Relaxed structures: Al3GaO6

One point defect at a time was put into Al3GaO6: O vacancy (site 2 of 6); O vacancy (site 6 of 6); Ga-on-Al antisite (site 3 of 3). The perfect cell has 30 atoms. Its lattice was held, and the atoms relaxed.

A neutral O vacancy (site 2 of 6) in Al3GaO6 (Cm), 30-atom cell, relaxed in PBEsol:
29
Lattice="-1.3502 2.958 5.5149 -4.6273 1.479 -5.5119 -5.9776 -4.437 0.003" pbc="T T T"
O -5.087 -0.011 -4.092
Ga -9.148 -1.483 -3.764
O -7.23 -1.492 -3.095
O -9.291 -0.016 -2.332
O -3.295 1.485 -2.333
Al -7.428 0.015 -1.755
Al -7.424 -2.958 -1.728
O -5.57 0.008 -1.407
O -5.571 2.953 -1.422
Al -4.654 -1.472 -1.142
Al -10.631 -0.009 -1.134
Al -4.644 1.482 -1.146
O -7.682 -1.461 -0.591
O -1.735 -0.003 -0.608
O -7.704 1.464 -0.579
O -4.218 -1.472 0.562
O -10.16 0.002 0.559
O -4.204 1.47 0.562
Al -7.281 -1.397 1.138
Al -1.404 -0.003 1.13
Al -7.28 1.398 1.142
O -6.44 -2.949 1.406
Ga -4.698 0.001 1.735
Ga -4.514 2.962 1.745
O -8.581 -1.462 2.415
O -2.657 -0.002 2.426
O -4.66 1.489 3.184
Al -2.799 1.463 3.772
O -6.899 -0.002 4.038

A neutral O vacancy (site 6 of 6) in Al3GaO6 (Cm), 30-atom cell, relaxed in PBEsol:
29
Lattice="-1.3502 2.958 5.5149 -4.6273 1.479 -5.5119 -5.9776 -4.437 0.003" pbc="T T T"
O -5.092 0.006 -4.092
Ga -9.185 -1.471 -3.745
O -7.247 -1.481 -3.03
O -9.27 -0.014 -2.305
O -3.295 1.495 -2.316
Al -7.403 -3.003 -1.777
Al -7.419 0.022 -1.719
O -5.565 -0.006 -1.393
O -5.564 2.953 -1.414
Al -4.63 -1.481 -1.119
Al -10.629 -0.003 -1.127
Al -4.642 1.479 -1.126
O -1.741 -0.011 -0.618
O -7.724 1.497 -0.591
O -4.144 -1.483 0.579
O -10.157 0.01 0.576
O -4.165 1.474 0.568
Al -7.425 -1.472 0.915
Al -1.381 0.014 1.113
Al -7.359 1.473 1.14
O -6.454 -2.929 1.386
O -6.45 -0.021 1.402
Ga -4.547 -0.006 1.757
Ga -4.522 2.956 1.752
O -8.597 -1.478 2.398
O -2.623 -0.004 2.432
O -4.659 1.476 3.177
Al -2.79 1.478 3.759
O -6.916 0.007 4.112

A neutral Ga-on-Al antisite (site 3 of 3) in Al3GaO6 (Cm), 30-atom cell, relaxed in PBEsol:
30
Lattice="-1.3502 2.958 5.5149 -4.6273 1.479 -5.5119 -5.9776 -4.437 0.003" pbc="T T T"
O -5.08 0.003 -4.117
Ga -9.146 -1.478 -3.778
O -7.248 -1.478 -3.096
O -3.28 1.483 -2.387
O -9.289 0.001 -2.339
Al -7.422 -2.956 -1.734
Al -7.444 -0.007 -1.733
O -5.603 -0.051 -1.421
O -5.608 3.008 -1.42
Al -4.639 -1.489 -1.13
Al -10.619 0.01 -1.135
Ga -4.651 1.479 -1.133
O -7.751 -1.486 -0.604
O -1.773 0.008 -0.608
O -7.737 1.478 -0.604
O -4.156 -1.477 0.563
O -10.127 0.002 0.554
O -4.122 1.475 0.614
Al -7.361 -1.481 1.117
Al -1.388 0.001 1.115
Al -7.355 1.48 1.118
O -6.433 -2.96 1.4
O -6.432 -0.001 1.402
Ga -4.521 2.968 1.75
Ga -4.526 -0.011 1.764
O -8.595 -1.472 2.432
O -2.619 -0.009 2.434
O -4.662 1.476 3.18
Al -2.82 1.483 3.78
O -6.919 0.001 4.106
